Relaxed structures: CuGaS2

In CuGaS2, one Cu atom in 10 was replaced by Li or Al. All runs used one cell of 40 atoms, in which the atoms and the lattice relaxed.

CuGaS2 (I-42d), relaxed in r2SCANh:
{"group": "I-42d", "cell": {"a": 5.325, "c": 10.492}, "sites": [["Cu", "4a", 0, 0, 0], ["Ga", "4b", 0, 0, 0.5], ["S", "8d", 0.2474, 0.25, 0.625]]}

Li substituting for Cu in CuGaS2 (I-42d), 1 in 10, relaxed in r2SCAN:
{"group": "I-4", "cell": {"a": 11.928, "c": 10.509}, "sites": [["Cu", "2a", 0, 0, 0], ["Cu", "8g", 0.0995, 0.7003, 0.4993], ["Cu", "8g", 0.1009, 0.2005, 0.2504], ["Ga", "2b", 0, 0, 0.5], ["Ga", "2c", 0, 0.5, 0.25], ["Ga", "8g", 0.0997, 0.1985, 0.7499], ["Ga", "8g", 0.1004, 0.7014, 0.0008], ["Li", "2d", 0, 0.5, 0.75], ["S", "8g", 0.0489, 0.8502, 0.1259], ["S", "8g", 0.0501, 0.8501, 0.6246], ["S", "8g", 0.0506, 0.3504, 0.3751], ["S", "8g", 0.0509, 0.3451, 0.8782], ["S", "8g", 0.2494, 0.2497, 0.6253]]}

Li substituting for Cu in CuGaS2 (I-42d), 1 in 10, relaxed in PBEsol:
{"group": "I-4", "cell": {"a": 11.842, "c": 10.482}, "sites": [["Cu", "2a", 0, 0, 0], ["Cu", "8g", 0.0994, 0.7003, 0.4992], ["Cu", "8g", 0.101, 0.2006, 0.2503], ["Ga", "2b", 0, 0, 0.5], ["Ga", "2c", 0, 0.5, 0.25], ["Ga", "8g", 0.0996, 0.1984, 0.7499], ["Ga", "8g", 0.1006, 0.7016, 0.0009], ["Li", "2d", 0, 0.5, 0.75], ["S", "8g", 0.047, 0.8512, 0.1259], ["S", "8g", 0.0497, 0.3485, 0.3751], ["S", "8g", 0.0518, 0.3463, 0.8787], ["S", "8g", 0.0521, 0.8492, 0.6246], ["S", "8g", 0.2486, 0.7489, 0.3747]]}

Li substituting for Cu in CuGaS2 (I-42d), 1 in 10, relaxed in r2SCAN+D3(BJ):
{"group": "I-4", "cell": {"a": 11.862, "c": 10.456}, "sites": [["Cu", "2a", 0, 0, 0], ["Cu", "8g", 0.0994, 0.7001, 0.4995], ["Cu", "8g", 0.1008, 0.2005, 0.2503], ["Ga", "2b", 0, 0, 0.5], ["Ga", "2c", 0, 0.5, 0.25], ["Ga", "8g", 0.0998, 0.1987, 0.7498], ["Ga", "8g", 0.1004, 0.7013, 0.0007], ["Li", "2d", 0, 0.5, 0.75], ["S", "8g", 0.0488, 0.8503, 0.1258], ["S", "8g", 0.0504, 0.85, 0.6247], ["S", "8g", 0.0505, 0.3501, 0.3751], ["S", "8g", 0.0508, 0.3458, 0.8777], ["S", "8g", 0.2494, 0.7503, 0.3749]]}

Li substituting for Cu in CuGaS2 (I-42d), 1 in 10, relaxed in r2SCANh:
{"group": "I-4", "cell": {"a": 11.942, "c": 10.485}, "sites": [["Cu", "2a", 0, 0, 0], ["Cu", "8g", 0.0995, 0.7002, 0.4995], ["Cu", "8g", 0.1009, 0.2005, 0.2504], ["Ga", "2b", 0, 0, 0.5], ["Ga", "2c", 0, 0.5, 0.25], ["Ga", "8g", 0.0998, 0.1986, 0.7498], ["Ga", "8g", 0.1003, 0.7014, 0.0007], ["Li", "2d", 0, 0.5, 0.75], ["S", "8g", 0.0491, 0.8506, 0.6247], ["S", "8g", 0.05, 0.8497, 0.1259], ["S", "8g", 0.0502, 0.3445, 0.8777], ["S", "8g", 0.0511, 0.3515, 0.3752], ["S", "8g", 0.2485, 0.2502, 0.6251]]}

Al substituting for Cu in CuGaS2 (I-42d), 1 in 10, relaxed in r2SCAN:
{"group": "I-4", "cell": {"a": 11.969, "c": 10.673}, "sites": [["Al", "2d", 0, 0.5, 0.75], ["Cu", "2a", 0, 0, 0], ["Cu", "8g", 0.0971, 0.7006, 0.502], ["Cu", "8g", 0.1002, 0.2002, 0.2482], ["Ga", "2b", 0, 0, 0.5], ["Ga", "2c", 0, 0.5, 0.25], ["Ga", "8g", 0.1029, 0.1933, 0.7441], ["Ga", "8g", 0.105, 0.6993, 0.0046], ["S", "8g", 0.047, 0.849, 0.1224], ["S", "8g", 0.0486, 0.3484, 0.3729], ["S", "8g", 0.0489, 0.3519, 0.873], ["S", "8g", 0.0527, 0.8516, 0.6246], ["S", "8g", 0.2464, 0.2512, 0.1208]]}

Al substituting for Cu in CuGaS2 (I-42d), 1 in 10, relaxed in PBEsol:
{"group": "I-4", "cell": {"a": 11.88, "c": 10.647}, "sites": [["Al", "2d", 0, 0.5, 0.75], ["Cu", "2a", 0, 0, 0], ["Cu", "8g", 0.0969, 0.7001, 0.5025], ["Cu", "8g", 0.099, 0.1998, 0.2484], ["Ga", "2b", 0, 0, 0.5], ["Ga", "2c", 0, 0.5, 0.25], ["Ga", "8g", 0.1033, 0.1941, 0.7427], ["Ga", "8g", 0.106, 0.6999, 0.0052], ["S", "8g", 0.0469, 0.8515, 0.1235], ["S", "8g", 0.0473, 0.3463, 0.373], ["S", "8g", 0.0506, 0.3508, 0.8741], ["S", "8g", 0.0541, 0.8502, 0.625], ["S", "8g", 0.2435, 0.2529, 0.1216]]}

Al substituting for Cu in CuGaS2 (I-42d), 1 in 10, relaxed in r2SCAN+D3(BJ):
{"group": "I-4", "cell": {"a": 11.906, "c": 10.614}, "sites": [["Al", "2d", 0, 0.5, 0.75], ["Cu", "2a", 0, 0, 0], ["Cu", "8g", 0.0971, 0.7003, 0.5024], ["Cu", "8g", 0.1005, 0.2004, 0.2484], ["Ga", "2b", 0, 0, 0.5], ["Ga", "2c", 0, 0.5, 0.25], ["Ga", "8g", 0.103, 0.193, 0.7443], ["Ga", "8g", 0.1048, 0.6992, 0.0044], ["S", "8g", 0.0464, 0.8489, 0.1223], ["S", "8g", 0.0484, 0.3483, 0.3731], ["S", "8g", 0.049, 0.3516, 0.8729], ["S", "8g", 0.0529, 0.8515, 0.6247], ["S", "8g", 0.2464, 0.2514, 0.1208]]}
